Relaxed structures from a DFT study of H on C's site in SiC (F-43m); H relaxed off the site, like an interstitial beside a vacancy

They can include metastable forms, forms that only their symmetry keeps from distorting, and reference structures, such as a clean host or a free molecule. Many lattices were held, and may come from another functional.

A supercell with the defect (31 C, 1 H and 32 Si atoms, charge +1), relaxed in r2SCAN:
64
Lattice="0 8.7081 0 -8.7081 0 0 0 0 8.7081" pbc="T T T"
Si -0.002 4.349 0.011
Si -6.542 6.54 0.008
Si -0.116 0.073 0.073
H -6.593 1.089 1.089
C -3.268 1.088 1.088
C -5.403 3.294 1.099
C -1.128 3.279 1.067
C -7.622 5.442 1.088
C -3.258 5.442 1.088
C -5.403 7.591 1.077
C -1.128 7.606 1.109
Si -0.116 2.103 2.103
Si -4.323 2.187 2.187
Si -6.542 4.345 2.168
Si -2.176 4.361 2.181
Si -4.338 6.5 2.189
Si -0.002 6.535 2.165
Si -6.354 8.648 2.237
Si -2.21 8.689 2.196
C -7.63 3.197 3.197
C -7.609 7.663 3.222
C -5.403 1.099 3.294
C -1.128 1.067 3.279
C -3.255 3.275 3.275
C -5.455 5.431 3.264
C -1.077 5.445 3.263
C -3.279 7.601 3.284
Si -0.002 0.011 4.349
Si -6.542 2.168 4.345
Si -0.003 4.331 4.331
Si -2.176 2.181 4.361
Si -4.356 4.355 4.355
Si -6.522 6.531 4.354
Si -2.168 6.524 4.36
Si -4.338 8.695 4.384
C -7.622 1.088 5.442
C -3.258 1.088 5.442
C -5.455 3.264 5.431
C -1.077 3.263 5.445
C -7.624 5.442 5.442
C -3.266 5.442 5.442
C -1.077 7.621 5.44
C -5.455 7.62 5.453
Si -6.542 0.008 6.54
Si -4.338 2.189 6.5
Si -0.002 2.165 6.535
Si -6.522 4.354 6.531
Si -2.168 4.36 6.524
Si -4.356 6.529 6.529
Si -2.176 8.703 6.523
Si -0.003 6.553 6.554
C -5.403 1.077 7.591
C -1.128 1.109 7.606
C -3.279 3.284 7.601
C -1.077 5.44 7.622
C -5.455 5.453 7.62
C -3.255 7.609 7.609
C -7.609 3.222 7.663
C -7.63 7.688 7.688
Si -6.354 2.236 8.648
Si -2.21 2.195 8.689
Si -4.338 4.384 8.695
Si -2.176 6.523 8.704
Si -4.323 8.697 8.697

A supercell with the defect (107 C, 1 H and 108 Si atoms, charge +1), relaxed in r2SCAN:
216
Lattice="0 13.0622 0 -13.0622 0 0 0 0 13.0622" pbc="T T T"
Si -0.005 4.343 0.016
Si -10.887 6.532 0
Si -2.175 6.529 0.001
Si -8.713 8.71 -0.001
Si -4.354 8.703 -0.001
Si -0.002 8.71 0.002
Si -10.893 10.895 0.01
Si -2.2 10.876 0.001
Si -0.125 0.067 0.087
H -10.956 1.125 1.052
C -7.606 1.09 1.087
C -3.283 1.087 1.09
C -9.736 3.303 1.094
C -5.444 3.271 1.088
C -1.134 3.272 1.071
C -11.975 5.435 1.087
C -3.273 5.448 1.087
C -7.605 5.458 1.091
C -9.801 7.62 1.089
C -5.441 7.621 1.089
C -1.087 7.619 1.089
C -11.977 9.804 1.091
C -7.613 9.788 1.085
C -3.276 9.788 1.092
C -9.759 11.959 1.076
C -5.445 11.968 1.089
C -1.144 11.955 1.112
Si -0.125 2.09 2.11
Si -8.665 2.19 2.182
Si -4.363 2.18 2.18
Si -10.888 4.344 2.164
Si -6.522 4.364 2.18
Si -2.196 4.358 2.179
Si -8.712 6.531 2.177
Si -4.354 6.536 2.179
Si -0.001 6.528 2.175
Si -10.889 8.707 2.176
Si -6.53 8.699 2.18
Si -2.178 8.708 2.177
Si -8.68 10.863 2.186
Si -4.365 10.873 2.181
Si -0.012 10.888 2.166
Si -10.724 13.006 2.233
Si -2.227 13.044 2.195
Si -6.522 13.058 2.181
C -11.983 3.188 3.187
C -11.97 12.019 3.22
C -9.759 1.101 3.28
C -5.445 1.088 3.272
C -1.144 1.065 3.284
C -7.605 3.274 3.274
C -3.275 3.267 3.269
C -9.805 5.432 3.26
C -5.44 5.449 3.27
C -1.09 5.433 3.257
C -11.976 7.618 3.263
C -7.626 7.617 3.267
C -3.261 7.619 3.268
C -9.797 9.798 3.262
C -5.448 9.787 3.271
C -1.087 9.802 3.266
C -7.611 11.969 3.271
C -3.293 11.959 3.28
Si -10.893 2.167 4.344
Si -0.009 4.321 4.321
Si -10.89 6.525 4.349
Si -10.874 10.89 4.349
Si -0.012 0.011 4.351
Si -6.523 2.181 4.362
Si -2.2 2.176 4.364
Si -8.71 4.355 4.354
Si -4.356 4.359 4.359
Si -6.533 6.532 4.357
Si -2.173 6.528 4.354
Si -8.711 8.703 4.358
Si -4.353 8.704 4.358
Si -0.001 8.708 4.351
Si -6.527 10.876 4.363
Si -2.183 10.882 4.357
Si -8.68 13.053 4.376
Si -4.365 13.058 4.366
C -11.977 1.086 5.436
C -9.806 3.26 5.431
C -5.44 3.269 5.449
C -1.09 3.256 5.434
C -11.979 5.42 5.421
C -7.625 5.443 5.443
C -3.262 5.443 5.444
C -9.804 7.617 5.44
C -5.444 7.618 5.445
C -1.085 7.618 5.441
C -11.975 9.808 5.431
C -7.625 9.793 5.446
C -3.265 9.793 5.447
C -9.797 11.977 5.441
C -1.087 11.973 5.437
C -7.613 1.092 5.451
C -3.276 1.085 5.451
C -5.448 11.968 5.453
Si -10.889 0.001 6.532
Si -2.178 0 6.532
Si -8.713 2.178 6.529
Si -4.354 2.178 6.537
Si -0.002 2.175 6.53
Si -10.89 4.349 6.525
Si -6.532 4.358 6.531
Si -2.173 4.353 6.529
Si -8.713 6.532 6.53
Si -4.352 6.532 6.532
Si 0 6.522 6.524
Si -10.887 8.71 6.529
Si -6.532 8.706 6.533
Si -2.174 8.706 6.533
Si -8.711 10.881 6.536
Si -4.353 10.881 6.536
Si -0.001 10.889 6.531
Si -6.53 13.059 6.54
C -9.801 1.088 7.619
C -5.441 1.088 7.618
C -1.087 1.088 7.62
C -11.975 3.262 7.619
C -7.625 3.267 7.615
C -3.26 3.266 7.621
C -9.804 5.441 7.616
C -5.443 5.444 7.618
C -1.083 5.438 7.621
C -11.976 7.619 7.621
C -7.625 7.62 7.619
C -3.262 7.619 7.621
C -9.804 9.799 7.623
C -5.444 9.794 7.621
C -1.085 9.798 7.621
C -11.976 11.976 7.621
C -7.626 11.972 7.623
C -3.261 11.971 7.62
Si -8.712 0 8.709
Si -0.001 0.002 8.711
Si -10.887 2.177 8.708
Si -6.526 2.181 8.696
Si -2.175 2.176 8.711
Si 0.001 4.348 8.711
Si -8.709 4.36 8.701
Si -4.35 4.358 8.704
Si -10.886 6.528 8.711
Si -6.531 6.534 8.705
Si -2.173 6.531 8.708
Si -8.713 8.709 8.708
Si -4.352 8.707 8.708
Si 0 8.715 8.717
Si -10.89 10.891 8.715
Si -6.533 10.882 8.707
Si -2.173 10.885 8.711
Si -4.354 13.06 8.703
C -11.975 1.09 9.805
C -7.605 1.086 9.781
C -3.273 1.09 9.791
C -9.792 3.264 9.795
C -5.445 3.271 9.786
C -1.082 3.262 9.808
C -11.973 5.428 9.811
C -7.623 5.447 9.792
C -3.262 5.444 9.795
C -9.804 7.624 9.798
C -5.443 7.621 9.795
C -1.083 7.618 9.801
C -11.979 9.818 9.819
C -7.625 9.797 9.796
C -3.262 9.795 9.797
C -9.805 11.979 9.808
C -5.44 11.969 9.791
C -1.09 11.983 9.806
Si -10.888 0.013 10.895
Si -8.667 2.188 10.851
Si -4.363 2.181 10.874
Si -0.005 2.162 10.896
Si -10.869 4.348 10.892
Si -6.523 4.365 10.874
Si -2.18 4.354 10.885
Si -8.709 6.538 10.879
Si -4.35 6.535 10.881
Si 0.001 6.528 10.891
Si -10.89 8.715 10.89
Si -6.532 8.708 10.881
Si -2.173 8.71 10.886
Si -8.71 10.885 10.885
Si -4.356 10.88 10.881
Si -0.009 10.918 10.918
Si -6.522 13.059 10.875
Si -2.196 13.061 10.881
C -9.736 1.083 11.937
C -5.444 1.089 11.968
C -1.134 1.106 11.968
C -11.959 3.212 12.028
C -7.605 3.274 11.965
C -3.289 3.277 11.962
C -9.792 5.444 11.976
C -1.082 5.431 11.978
C -5.445 5.453 11.969
C -11.975 7.62 11.977
C -7.625 7.625 11.972
C -3.26 7.618 11.973
C -9.806 9.808 11.979
C -5.44 9.79 11.97
C -1.09 9.805 11.983
C -7.605 11.966 11.965
C -3.275 11.97 11.973
C -11.983 12.052 12.052
Si -10.68 2.242 12.997
Si -2.223 2.191 13.048
Si -8.665 13.057 13.049
Si -6.52 2.183 13.056
Si -8.667 4.388 13.051
Si -4.363 4.365 13.058
Si -6.526 6.544 13.059
Si -6.523 10.877 13.058
Si -4.363 13.059 13.06

A supercell with the defect (31 C, 1 H and 32 Si atoms, charge +1), relaxed in HSE06 with r2SCAN's correction to the forces for the k-mesh:
64
Lattice="0 8.6873 0 -8.6873 0 0 0 0 8.6873" pbc="T T T"
Si -0.004 4.34 0.011
Si -6.529 6.527 0.008
Si -0.119 0.083 0.081
H -6.595 1.085 1.087
C -3.263 1.085 1.087
C -5.393 3.285 1.098
C -1.129 3.27 1.065
C -7.608 5.429 1.087
C -3.253 5.429 1.087
C -5.393 7.572 1.076
C -1.129 7.588 1.108
Si -0.119 2.09 2.089
Si -4.314 2.183 2.181
Si -6.529 4.334 2.162
Si -2.172 4.352 2.175
Si -4.33 6.485 2.183
Si -0.004 6.521 2.159
Si -6.338 8.627 2.233
Si -2.207 8.669 2.191
C -7.617 3.182 3.184
C -7.595 7.645 3.214
C -5.393 1.096 3.287
C -1.129 1.063 3.272
C -3.25 3.267 3.269
C -5.447 5.417 3.257
C -1.077 5.431 3.256
C -3.276 7.581 3.278
Si -0.004 0.012 4.338
Si -6.529 2.164 4.332
Si -4.348 4.346 4.344
Si -0.003 4.319 4.317
Si -6.51 6.517 4.342
Si -2.164 6.509 4.35
Si -2.172 2.177 4.35
Si -4.33 8.676 4.374
C -7.608 1.085 5.431
C -3.253 1.085 5.431
C -5.447 3.256 5.419
C -1.077 3.255 5.433
C -7.61 5.429 5.431
C -3.262 5.429 5.431
C -5.447 7.602 5.442
C -1.077 7.603 5.428
Si -6.529 0.01 6.525
Si -4.33 2.185 6.483
Si -0.004 2.161 6.519
Si -6.51 4.344 6.515
Si -2.164 4.352 6.507
Si -4.348 6.515 6.513
Si -0.003 6.542 6.54
Si -2.172 8.684 6.507
C -5.393 1.074 7.574
C -1.129 1.107 7.589
C -7.595 3.212 7.647
C -3.276 3.276 7.583
C -5.447 5.44 7.604
C -1.077 5.426 7.605
C -3.25 7.59 7.592
C -7.617 7.675 7.677
Si -6.338 2.234 8.625
Si -2.207 2.192 8.667
Si -4.33 4.376 8.674
Si -2.172 6.509 8.683
Si -4.314 8.678 8.676

A supercell with the defect (31 C, 1 H and 32 Si atoms, charge +1), relaxed in PBEsol with r2SCAN's correction to the forces for the k-mesh:
64
Lattice="0 8.7165 0 -8.7165 0 0 0 0 8.7165" pbc="T T T"
Si -0.005 4.356 0.009
Si -6.551 6.547 0.007
Si -0.108 0.077 0.075
H -6.61 1.089 1.09
C -3.275 1.089 1.09
C -5.413 3.298 1.102
C -1.13 3.28 1.07
C -7.634 5.447 1.09
C -3.263 5.447 1.09
C -5.413 7.596 1.079
C -1.13 7.614 1.111
Si -0.108 2.104 2.102
Si -4.331 2.19 2.188
Si -6.551 4.351 2.17
Si -2.179 4.365 2.183
Si -4.345 6.507 2.192
Si -0.005 6.542 2.168
Si -6.369 8.653 2.242
Si -2.213 8.699 2.196
C -7.641 3.198 3.2
C -7.623 7.666 3.23
C -5.413 1.1 3.3
C -1.13 1.068 3.281
C -3.263 3.277 3.279
C -5.465 5.436 3.269
C -1.081 5.449 3.268
C -3.286 7.607 3.288
Si -6.551 2.172 4.349
Si -0.003 4.335 4.333
Si -0.005 0.011 4.354
Si -2.179 2.185 4.364
Si -4.363 4.361 4.359
Si -6.532 6.538 4.357
Si -2.172 6.531 4.365
Si -4.345 8.704 4.388
C -7.634 1.089 5.449
C -3.263 1.089 5.449
C -5.465 3.267 5.438
C -7.637 5.447 5.449
C -3.273 5.447 5.449
C -1.081 7.628 5.447
C -1.081 3.266 5.45
C -5.465 7.627 5.459
Si -6.551 0.009 6.545
Si -4.345 2.193 6.505
Si -0.005 2.17 6.54
Si -6.532 4.359 6.536
Si -2.172 4.366 6.529
Si -4.363 6.537 6.535
Si -2.179 8.713 6.53
Si -0.003 6.562 6.561
C -5.413 1.077 7.598
C -1.13 1.11 7.616
C -3.286 3.286 7.609
C -1.081 5.445 7.63
C -5.465 5.458 7.629
C -3.263 7.616 7.618
C -7.623 3.228 7.668
C -7.641 7.696 7.698
Si -6.369 2.244 8.651
Si -2.213 2.198 8.697
Si -4.345 4.39 8.702
Si -2.179 6.532 8.711
Si -4.331 8.708 8.706
